Relaxed structures: ZnSnO2

In ZnSnO2, every O atom was replaced by S or Se. Each began in the structure of ZnSnO2, and the atoms and the lattice relaxed within its symmetry.

ZnSnS2 (P4mm), relaxed in rev-vdW-DF2 (VASP):
{"group": "P4mm", "cell": {"a": 4.806, "c": 15.928}, "sites": [["S", "2c", 0, 0.5, 0.0055], ["S", "2c", 0, 0.5, 0.2378], ["S", "2c", 0, 0.5, 0.4817], ["S", "2c", 0, 0.5, 0.727], ["Sn", "1a", 0, 0, 0.3237], ["Sn", "1a", 0, 0, 0.5696], ["Sn", "1a", 0, 0, 0.8092], ["Sn", "1b", 0.5, 0.5, 0.9292], ["Zn", "1a", 0, 0, 0.0259], ["Zn", "1b", 0.5, 0.5, 0.2203], ["Zn", "1b", 0.5, 0.5, 0.4698], ["Zn", "1b", 0.5, 0.5, 0.7482]]}
